Relaxed structures: PtS

The amount of Co in PtS was varied, by putting it in place of one Pt atom (site 3 of 3) in cells of 32 and 16 atoms. In each cell the atoms and the lattice relaxed.

Co substituting for Pt (site 3 of 3) in PtS (P42/m), 6.25% Co, spin-polarized, relaxed in HSE06:
32
Lattice="-6.4203 6.4113 0 -6.425 -6.416 0 6.4226 0.0023 6.5895" pbc="T T T"
Pt -6.404 -3.215 0
Pt -9.443 -1.635 0
Pt -3.019 -1.639 0
Co -9.828 1.642 0
Pt -3.406 1.631 0
Pt -6.424 3.202 0
S -5.146 -4.45 1.479
S -7.663 -1.979 1.494
S -1.247 -1.973 1.494
S -5.182 1.964 1.496
Pt -6.43 -0.003 1.65
Pt 0.001 0.006 1.638
S -4.453 -1.245 1.805
S -8.413 1.247 1.773
S -1.974 1.243 1.805
S -4.449 5.175 1.796
Pt -3.217 -6.413 3.289
Pt -1.646 -3.4 3.291
Pt -4.784 -3.02 3.295
Pt -3.214 0.001 3.301
Pt -1.644 3.013 3.298
Pt -4.781 3.393 3.294
S -1.976 -5.171 4.784
S -4.451 -1.239 4.794
S 1.97 -1.243 4.785
S -1.99 1.249 4.817
Pt -0.008 0 4.94
Pt -6.421 0.004 4.951
S -1.241 -1.976 5.096
S -5.144 1.964 5.111
S 1.241 1.967 5.094
S -1.244 4.441 5.096

Co substituting for Pt (site 3 of 3) in PtS (P42/m), 6.25% Co, spin-polarized, relaxed in PBEsol:
32
Lattice="-6.3697 6.3663 0 -6.3837 -6.3802 0 6.3767 0.007 6.5554" pbc="T T T"
Pt -6.348 -3.2 0
Pt -9.399 -1.643 0
Pt -3.026 -1.64 0
Co -9.729 1.633 0
Pt -3.359 1.619 0
Pt -6.374 3.182 0
S -5.069 -4.44 1.447
S -7.618 -1.969 1.488
S -1.248 -1.948 1.486
S -5.138 1.938 1.491
Pt -6.397 -0.004 1.633
Pt 0.009 0.01 1.622
S -8.374 1.251 1.728
S -4.434 -1.245 1.8
S -1.948 1.245 1.804
S -4.423 5.123 1.788
Pt -1.652 -3.357 3.264
Pt -4.737 -3.033 3.271
Pt -9.569 -0.006 3.263
Pt -3.192 0.001 3.293
Pt -1.645 3.016 3.291
Pt -4.73 3.34 3.285
S -1.955 -5.128 4.751
S -4.43 -1.251 4.768
S 1.943 -1.238 4.755
S -1.997 1.258 4.827
Pt -6.368 0.003 4.934
Pt -0.02 0.003 4.922
S -1.241 -1.962 5.068
S -5.062 1.934 5.109
S 1.239 1.945 5.065
S -1.241 4.426 5.069

Co substituting for Pt (site 3 of 3) in PtS (P42/m), 6.25% Co, spin-polarized, relaxed in r2SCAN:
32
Lattice="-6.4319 6.4274 0 -6.4395 -6.4349 0 6.4357 0.0038 6.6031" pbc="T T T"
Pt -6.414 -3.225 0
Pt -3.034 -1.652 0
Pt -9.471 -1.644 0
Co -9.837 1.648 0
Pt -3.405 1.636 0
Pt -6.435 3.211 0
S -5.145 -4.466 1.474
S -7.68 -1.986 1.5
S -1.25 -1.977 1.5
S -5.193 1.967 1.503
Pt 0.004 0.008 1.639
Pt -6.448 -0.003 1.651
S -4.464 -1.249 1.808
S -1.976 1.247 1.81
S -8.442 1.252 1.76
S -4.458 5.186 1.797
Pt -1.657 -3.403 3.294
Pt -4.788 -3.039 3.299
Pt -9.657 -0.003 3.292
Pt -3.221 0.001 3.311
Pt -1.654 3.029 3.309
Pt -4.784 3.392 3.304
S -1.979 -5.184 4.793
S -4.462 -1.246 4.806
S 1.972 -1.246 4.795
S -2.006 1.256 4.844
Pt -6.431 0.004 4.964
Pt -0.012 0.001 4.953
S -1.244 -1.983 5.103
S -5.141 1.965 5.129
S 1.243 1.971 5.101
S -1.246 4.454 5.103

Co substituting for Pt (site 3 of 3) in PtS (P42/m), 6.25% Co, spin-polarized, relaxed in r2SCAN+rVV10:
32
Lattice="-6.406 6.4023 0 -6.4142 -6.4104 0 6.4101 0.0041 6.583" pbc="T T T"
Pt -6.387 -3.213 0
Pt -9.437 -1.642 0
Pt -3.026 -1.646 0
Co -9.794 1.644 0
Pt -3.388 1.631 0
Pt -6.409 3.199 0
S -5.119 -4.451 1.469
S -7.652 -1.978 1.498
S -1.248 -1.966 1.497
S -5.169 1.957 1.5
Pt -6.423 -0.003 1.645
Pt 0.005 0.008 1.634
S -8.408 1.251 1.749
S -4.449 -1.247 1.801
S -1.965 1.246 1.803
S -4.443 5.161 1.79
Pt -1.653 -3.386 3.283
Pt -4.767 -3.032 3.289
Pt -9.619 -0.003 3.281
Pt -3.208 0.001 3.302
Pt -1.649 3.021 3.3
Pt -4.763 3.375 3.294
S -1.969 -5.161 4.779
S -4.447 -1.245 4.793
S 1.961 -1.243 4.782
S -1.998 1.255 4.834
Pt -6.405 0.004 4.949
Pt -0.013 0.001 4.938
S -1.242 -1.974 5.085
S -5.115 1.955 5.114
S 1.241 1.961 5.083
S -1.244 4.44 5.086

Co substituting for Pt (site 3 of 3) in PtS (P42/m), 12.5% Co, spin-polarized, relaxed in HSE06:
16
Lattice="6.4079 -0.0008 0 -0.0006 6.4094 0 0 0 6.5776" pbc="T T T"
Co 3.003 1.643 0
Pt 0.018 3.197 0
Pt 3.397 4.774 0
S 1.27 1.961 1.479
S 5.17 4.431 1.493
Pt 6.402 0.005 1.637
S 4.42 1.25 1.771
S 1.964 5.172 1.795
Pt 3.198 0.004 3.289
Pt 4.76 3.009 3.289
Pt 1.638 3.389 3.289
S 4.42 1.25 4.807
S 1.964 5.172 4.783
Pt 6.402 0.005 4.941
S 1.27 1.961 5.099
S 5.17 4.431 5.084

Co substituting for Pt (site 3 of 3) in PtS (P42/m), 12.5% Co, spin-polarized, relaxed in PBEsol:
16
Lattice="6.3099 -0.0075 0 -0.0073 6.3898 0 0 0 6.5407" pbc="T T T"
Co 2.984 1.659 0
Pt 0.029 3.192 0
Pt 3.309 4.725 0
S 1.29 1.937 1.446
S 5.078 4.42 1.485
Pt 6.298 0.006 1.611
S 4.332 1.265 1.73
S 1.913 5.138 1.79
Pt 3.147 0.006 3.27
Pt 4.673 3.018 3.27
Pt 1.621 3.34 3.27
S 4.332 1.265 4.81
S 1.913 5.138 4.75
Pt 6.298 0.006 4.929
S 1.29 1.937 5.095
S 5.078 4.42 5.056

Co substituting for Pt (site 3 of 3) in PtS (P42/m), 12.5% Co, spin-polarized, relaxed in r2SCAN:
16
Lattice="6.4137 0.0002 0 0.0003 6.4296 0 0 0 6.5857" pbc="T T T"
Co 3.015 1.653 0
Pt 0.023 3.21 0
Pt 3.394 4.782 0
S 1.282 1.964 1.475
S 5.175 4.446 1.499
Pt 6.406 0.009 1.635
S 4.414 1.259 1.76
S 1.964 5.186 1.796
Pt 3.2 0.006 3.293
Pt 4.756 3.027 3.293
Pt 1.648 3.388 3.293
S 4.414 1.259 4.826
S 1.964 5.186 4.789
Pt 6.406 0.009 4.951
S 1.282 1.964 5.111
S 5.175 4.446 5.087

Co substituting for Pt (site 3 of 3) in PtS (P42/m), 12.5% Co, spin-polarized, relaxed in r2SCAN+rVV10:
16
Lattice="6.3871 -0.0001 0 0 6.4062 0 0 0 6.5645" pbc="T T T"
Co 3.006 1.65 0
Pt 0.024 3.198 0
Pt 3.375 4.762 0
S 1.282 1.954 1.47
S 5.151 4.432 1.496
Pt 6.379 0.009 1.629
S 4.395 1.258 1.749
S 1.952 5.164 1.789
Pt 3.187 0.006 3.282
Pt 4.734 3.019 3.282
Pt 1.643 3.372 3.282
S 4.395 1.258 4.815
S 1.952 5.164 4.775
Pt 6.379 0.009 4.936
S 1.282 1.954 5.094
S 5.151 4.432 5.068
